Relaxed structures: Pb5SSe3Te

One point defect at a time was put into Pb5SSe3Te: Pb-on-Se antisite (site 1 of 3); Se vacancy (site 2 of 3); Pb vacancy (next to 2 S, 3 Se and 1 Te). The perfect cell has 30 atoms. Its lattice was held, and the atoms relaxed.

Pb5SSe3Te (Cm), relaxed in r2SCAN:
{"group": "Cm", "cell": {"a": 14.531, "b": 4.388, "c": 10.773, "beta": 119.45}, "sites": [["Pb", "2a", 0.0119, 0, 0.9981], ["Pb", "2a", 0.1054, 0.5, 0.4143], ["Pb", "2a", 0.1924, 0, 0.7991], ["Pb", "2a", 0.2977, 0.5, 0.2135], ["Pb", "2a", 0.4052, 0, 0.615], ["S", "2a", 0.0982, 0.5, 0.8828], ["Se", "2a", 0.1959, 0, 0.2982], ["Se", "2a", 0.3008, 0.5, 0.6991], ["Se", "2a", 0.4925, 0.5, 0.4885], ["Te", "2a", 0.4001, 0, 0.0914]]}

Pb5SSe3Te (Cm), relaxed in r2SCAN+rVV10:
{"group": "Cm", "cell": {"a": 14.442, "b": 4.361, "c": 10.708, "beta": 119.49}, "sites": [["Pb", "2a", 0.0121, 0, 0.9958], ["Pb", "2a", 0.105, 0.5, 0.4134], ["Pb", "2a", 0.1926, 0, 0.7972], ["Pb", "2a", 0.2952, 0.5, 0.2086], ["Pb", "2a", 0.4044, 0, 0.612], ["S", "2a", 0.0999, 0.5, 0.8865], ["Se", "2a", 0.1967, 0, 0.3018], ["Se", "2a", 0.3016, 0.5, 0.7023], ["Se", "2a", 0.4917, 0.5, 0.4894], ["Te", "2a", 0.4008, 0, 0.0932]]}

A neutral Pb-on-Se antisite (site 1 of 3) in Pb5SSe3Te (Cm), 30-atom cell, relaxed in r2SCAN:
30
Lattice="-7.2653 6.5827 0.0053 7.2653 6.5827 -0.0053 5.2906 0 -9.3848" pbc="T T T"
Pb 12.362 6.608 -9.388
Pb 5.096 8.752 -9.383
Pb 5.125 4.388 -9.342
S 3.245 2.128 -8.351
S 3.245 6.649 -8.351
S 3.25 10.971 -8.182
Pb 8.739 6.555 -7.492
Pb 1.474 8.804 -7.487
Pb 1.476 4.388 -7.449
Se 6.546 4.388 -6.584
Se -0.683 6.57 -6.58
Se 6.582 8.79 -6.586
Pb 4.718 2.148 -5.795
Pb 4.718 6.629 -5.795
Pb 4.577 10.971 -5.696
Pb 2.704 4.388 -4.608
Se -4.584 6.591 -4.574
Se 2.681 8.769 -4.579
Pb 0.563 2.151 -3.882
Pb 0.563 6.626 -3.882
Pb 0.736 10.971 -3.87
Se 5.988 6.623 -2.89
Se -1.277 8.737 -2.884
Se -1.26 4.388 -2.776
Pb 4.148 4.388 -1.963
Pb -3.227 6.557 -1.939
Pb 4.038 8.802 -1.945
Te 1.898 10.971 -0.915
Te 1.926 2.188 -0.842
Te 1.926 6.588 -0.842

A neutral Pb-on-Se antisite (site 1 of 3) in Pb5SSe3Te (Cm), 30-atom cell, relaxed in PBEsol:
30
Lattice="-7.1818 6.499 0.0007 7.1818 6.499 -0.0007 5.2241 0 -9.2487" pbc="T T T"
Pb 5.032 4.333 -9.209
Pb 12.182 6.505 -9.233
Pb 5 8.659 -9.232
S 3.203 2.112 -8.26
S 3.203 6.553 -8.26
S 3.205 10.832 -8.118
Pb 8.592 6.479 -7.363
Pb 1.411 8.685 -7.362
Pb 1.467 4.333 -7.33
Se 6.5 4.333 -6.499
Se -0.659 6.471 -6.517
Se 6.523 8.693 -6.518
Pb 4.635 2.11 -5.72
Pb 4.635 6.555 -5.72
Pb 4.528 10.832 -5.606
Pb 2.683 4.333 -4.488
Se -4.508 6.502 -4.525
Se 2.674 8.663 -4.526
Pb 0.57 2.107 -3.838
Pb 0.57 6.558 -3.838
Pb 0.702 10.832 -3.804
Se -1.224 4.333 -2.775
Se 5.918 6.522 -2.848
Se -1.264 8.642 -2.847
Pb -3.178 6.473 -1.89
Pb 4.004 8.691 -1.891
Pb 4.084 4.333 -1.83
Te 1.894 10.832 -0.866
Te 1.908 2.158 -0.846
Te 1.908 6.507 -0.846

A neutral Pb-on-Se antisite (site 1 of 3) in Pb5SSe3Te (Cm), 30-atom cell, relaxed in r2SCAN+rVV10:
30
Lattice="-7.2209 6.5413 0.0077 7.2209 6.5413 -0.0077 5.2615 0 -9.3259" pbc="T T T"
Pb 12.283 6.561 -9.284
Pb 5.062 8.703 -9.277
Pb 5.071 4.361 -9.25
S 3.212 2.114 -8.343
S 3.212 6.608 -8.343
S 3.228 10.902 -8.162
Pb 1.434 4.361 -7.398
Pb 8.677 6.513 -7.427
Pb 1.456 8.75 -7.419
Se 6.512 4.361 -6.576
Se -0.673 6.521 -6.571
Se 6.548 8.742 -6.579
Pb 4.7 2.13 -5.7
Pb 4.7 6.592 -5.7
Pb 4.552 10.902 -5.636
Pb 2.688 4.361 -4.602
Se -4.54 6.558 -4.566
Se 2.681 8.705 -4.573
Pb 0.579 2.149 -3.834
Pb 0.579 6.573 -3.834
Pb 0.74 10.902 -3.849
Se 5.961 6.571 -2.908
Se -1.259 8.692 -2.901
Se -1.249 4.361 -2.791
Pb 4.124 4.361 -1.945
Pb -3.191 6.522 -1.868
Pb 4.03 8.741 -1.875
Te 1.907 2.178 -0.862
Te 1.907 6.543 -0.862
Te 1.885 10.902 -0.942

A neutral Se vacancy (site 2 of 3) in Pb5SSe3Te (Cm), 30-atom cell, relaxed in r2SCAN:
29
Lattice="-7.2653 6.5827 0.0053 7.2653 6.5827 -0.0053 5.2906 0 -9.3848" pbc="T T T"
Pb 5.099 4.418 -9.269
Pb 12.364 6.553 -9.274
S 3.241 6.577 -8.432
S 3.241 10.977 -8.432
S 3.276 2.194 -8.229
Pb 1.383 8.777 -7.466
Pb 1.384 4.387 -7.426
Pb 8.65 6.584 -7.431
Se 6.597 8.777 -6.666
Se 6.574 4.353 -6.628
Se -0.691 6.618 -6.622
Pb 4.576 2.194 -5.742
Pb 4.636 6.605 -5.659
Pb 4.636 10.949 -5.659
Se 2.663 4.432 -4.621
Se -4.603 6.539 -4.616
Se 2.742 8.777 -4.627
Pb 0.622 2.194 -3.889
Pb 0.679 6.499 -3.826
Pb 0.679 11.055 -3.826
Se -1.278 4.406 -2.904
Se 5.988 6.565 -2.909
Pb 4.046 8.777 -1.96
Pb 4.203 4.245 -1.797
Pb -3.062 6.726 -1.792
Te 1.943 2.194 -0.92
Te 1.967 6.557 -0.943
Te 1.967 10.997 -0.943
Pb -0.255 8.777 -0.084

A neutral Se vacancy (site 2 of 3) in Pb5SSe3Te (Cm), 30-atom cell, relaxed in PBEsol:
29
Lattice="-7.1818 6.499 0.0007 7.1818 6.499 -0.0007 5.2241 0 -9.2487" pbc="T T T"
Pb 5.009 4.341 -9.158
Pb 12.191 6.491 -9.159
S 3.212 6.525 -8.293
S 3.212 10.806 -8.293
S 3.208 2.166 -8.16
Pb 1.389 8.665 -7.351
Pb 1.375 4.361 -7.326
Pb 8.557 6.471 -7.327
Se 6.498 8.665 -6.619
Se 6.495 4.305 -6.513
Se -0.687 6.527 -6.513
Pb 4.52 2.166 -5.62
Pb 4.568 6.514 -5.6
Pb 4.568 10.817 -5.6
Se 2.69 8.665 -4.554
Se 2.632 4.367 -4.525
Se -4.55 6.464 -4.524
Pb 0.617 2.166 -3.827
Pb 0.649 6.482 -3.793
Pb 0.649 10.849 -3.793
Se -1.263 4.358 -2.839
Se 5.919 6.474 -2.84
Pb 4.04 8.665 -1.857
Pb 4.126 4.22 -1.831
Pb -3.056 6.611 -1.831
Te 1.887 2.166 -0.908
Te 1.98 6.441 -0.929
Te 1.98 10.889 -0.929
Pb -0.192 8.665 -0.008

A neutral Se vacancy (site 2 of 3) in Pb5SSe3Te (Cm), 30-atom cell, relaxed in r2SCAN+rVV10:
29
Lattice="-7.2209 6.5413 0.0077 7.2209 6.5413 -0.0077 5.2615 0 -9.3259" pbc="T T T"
Pb 5.058 4.371 -9.23
Pb 12.279 6.531 -9.237
S 3.232 6.55 -8.357
S 3.232 10.893 -8.357
S 3.249 2.18 -8.195
Pb 1.388 4.38 -7.387
Pb 8.609 6.522 -7.395
Pb 1.401 8.722 -7.421
Se 6.538 8.722 -6.654
Se 6.538 4.33 -6.571
Se -0.683 6.572 -6.563
Pb 4.56 2.18 -5.654
Pb 4.598 6.558 -5.655
Pb 4.598 10.885 -5.655
Se 2.647 4.404 -4.563
Se -4.574 6.499 -4.555
Se 2.715 8.722 -4.587
Pb 0.628 2.18 -3.862
Pb 0.639 6.526 -3.806
Pb 0.639 10.918 -3.806
Se -1.266 4.385 -2.864
Se 5.955 6.517 -2.872
Pb 4.166 4.236 -1.864
Pb -3.055 6.666 -1.856
Pb 4.049 8.722 -1.908
Te 1.917 2.18 -0.916
Te 1.977 6.5 -0.93
Te 1.977 10.944 -0.93
Pb -0.202 8.722 -0.047

A neutral Pb vacancy (next to 2 S, 3 Se and 1 Te) in Pb5SSe3Te (Cm), 30-atom cell, relaxed in r2SCAN:
29
Lattice="-7.2653 6.5827 0.0053 7.2653 6.5827 -0.0053 5.2906 0 -9.3848" pbc="T T T"
Pb 5.083 4.388 -9.21
Pb 5.147 8.838 -9.242
Pb 5.147 13.104 -9.242
S 3.333 1.939 -8.516
S 3.333 6.838 -8.516
S 3.227 10.971 -8.306
Pb 8.706 6.588 -7.462
Pb 1.441 8.771 -7.456
Se 6.548 4.388 -6.651
Se -0.774 6.644 -6.602
Se 6.491 8.715 -6.608
Pb 4.663 2.182 -5.685
Pb 4.663 6.595 -5.685
Pb 4.653 10.971 -5.664
Se 2.648 0.035 -4.684
Se 2.648 8.742 -4.684
Se 2.606 4.388 -4.637
Pb 0.685 2.262 -3.903
Pb 0.685 6.515 -3.903
Pb 0.764 10.971 -3.691
Se -1.312 4.388 -2.861
Se 5.962 6.539 -2.915
Se -1.303 8.821 -2.909
Pb 4.009 4.388 -2.073
Pb -3.127 6.614 -1.767
Pb 4.139 8.745 -1.772
Te 1.855 2.193 -0.942
Te 1.855 6.584 -0.942
Te 2.105 10.971 -0.866

A neutral Pb vacancy (next to 2 S, 3 Se and 1 Te) in Pb5SSe3Te (Cm), 30-atom cell, relaxed in PBEsol:
29
Lattice="-7.1818 6.499 0.0007 7.1818 6.499 -0.0007 5.2241 0 -9.2487" pbc="T T T"
Pb 12.233 6.435 -9.153
Pb 5.051 8.729 -9.152
Pb 4.965 4.333 -9.087
S 3.296 1.957 -8.354
S 3.296 6.709 -8.354
S 3.181 10.832 -8.208
Pb 8.57 6.519 -7.348
Pb 1.388 8.645 -7.347
Se 6.512 4.333 -6.538
Se -0.738 6.556 -6.527
Se 6.444 8.608 -6.528
Pb 4.588 2.164 -5.631
Pb 4.588 6.501 -5.631
Pb 4.594 10.832 -5.598
Se 2.607 4.333 -4.587
Se -4.532 6.519 -4.582
Se 2.65 8.645 -4.583
Pb 0.661 2.228 -3.859
Pb 0.661 6.438 -3.859
Pb 0.746 10.832 -3.627
Se -1.276 4.333 -2.813
Se 5.92 6.48 -2.85
Se -1.262 8.684 -2.849
Pb 3.96 4.333 -2.009
Pb -3.126 6.524 -1.776
Pb 4.056 8.64 -1.777
Te 1.848 2.175 -0.915
Te 1.848 6.49 -0.915
Te 2.073 10.832 -0.794

A neutral Pb vacancy (next to 2 S, 3 Se and 1 Te) in Pb5SSe3Te (Cm), 30-atom cell, relaxed in r2SCAN+rVV10:
29
Lattice="-7.2209 6.5413 0.0077 7.2209 6.5413 -0.0077 5.2615 0 -9.3259" pbc="T T T"
Pb 5.013 4.361 -9.153
Pb 12.318 6.479 -9.221
Pb 5.098 8.784 -9.214
S 3.317 1.957 -8.428
S 3.317 6.765 -8.428
S 3.211 10.902 -8.27
Pb 8.63 6.56 -7.416
Pb 1.41 8.703 -7.408
Se 6.535 4.361 -6.593
Se -0.738 6.592 -6.572
Se 6.483 8.671 -6.58
Pb 4.625 2.171 -5.674
Pb 4.625 6.551 -5.674
Pb 4.628 10.902 -5.643
Se 2.609 4.361 -4.637
Se -4.562 6.566 -4.621
Se 2.659 8.697 -4.629
Pb 0.672 2.246 -3.89
Pb 0.672 6.476 -3.89
Pb 0.76 10.902 -3.65
Se 5.947 6.509 -2.882
Se -1.274 8.754 -2.874
Se -1.289 4.361 -2.836
Pb 3.982 4.361 -2.053
Pb -3.135 6.568 -1.78
Pb 4.086 8.695 -1.788
Te 1.855 2.188 -0.928
Te 1.855 6.533 -0.928
Te 2.098 10.902 -0.805
